Computed properties of Hf2NSe (Pmm2)

This crystal was built from Hf2NS (Pmm2; itself made from TaS by substitution) by replacing S by Se.

Method
PBE: plane-wave DFT (Quantum ESPRESSO), gave the structure
MACE-MPA-0: machine-learned potential, relaxed for itself
MS2: meta-GGA DFT (VASP), relaxed for itself

Computing times, on virtual CPUs of a shared server
Method | k-points | One run
PBE (Quantum ESPRESSO) | 12×12×7 | 1.8 min on 8 CPUs
MS2 (VASP) | 12×12×7 | not given
MACE-MPA-0 | n/a | under 1 s on 1 CPU
One run is the wall time to compute the 4-atom cell from scratch, at fixed geometry with those k-points, plus any analysis of its bands, orbitals and charges, which differs between methods.

The density of states is a broadened average over interpolated bands, and can be 20% or more from the value at the Fermi level itself. The Fermi velocity is from interpolated bands, which at times puts it 10 to 20% too low. The k-mesh alone can make changes of about 3% in the density of states, so its trend here is hardly resolved.

Properties
Formation energy (eV/atom): PBE gives −1.076, MACE-MPA-0 gives −1.081, MS2 gives −1.179
Volume per atom (Å³): PBE gives 16.00, MACE-MPA-0 gives 15.85, MS2 gives 15.41
Bulk modulus (GPa): MACE-MPA-0 gives 160
Density of states at E_F (states/eV per atom): PBE gives 0.48, MS2 gives 0.47
Mean Fermi velocity (10⁵ m/s): PBE gives 3.6, MS2 gives 3.8

It has no band gap in PBE, and the states at the Fermi level are mainly Hf d. Local-orbital vdW-DF2 in the program SIESTA disagrees on the volume per atom, giving 17.39 Å³.

Stability
At 0 K, MACE-MPA-0 finds no imaginary vibration in a supercell of 16 atoms.

Structure
data_Hf2NSe
_symmetry_space_group_name_H-M 'Pmm2'
_symmetry_Int_Tables_number 25
_cell_length_a 3.186
_cell_length_b 3.306
_cell_length_c 6.077
_cell_angle_alpha 90
_cell_angle_beta 90
_cell_angle_gamma 90
loop_
_atom_site_label
_atom_site_fract_x
_atom_site_fract_y
_atom_site_fract_z
N1 0.5 0.5 0.504
Se1 0.5 0 0.9883
Hf1 0 0 0.6226
Hf2 0 0.5 0.2184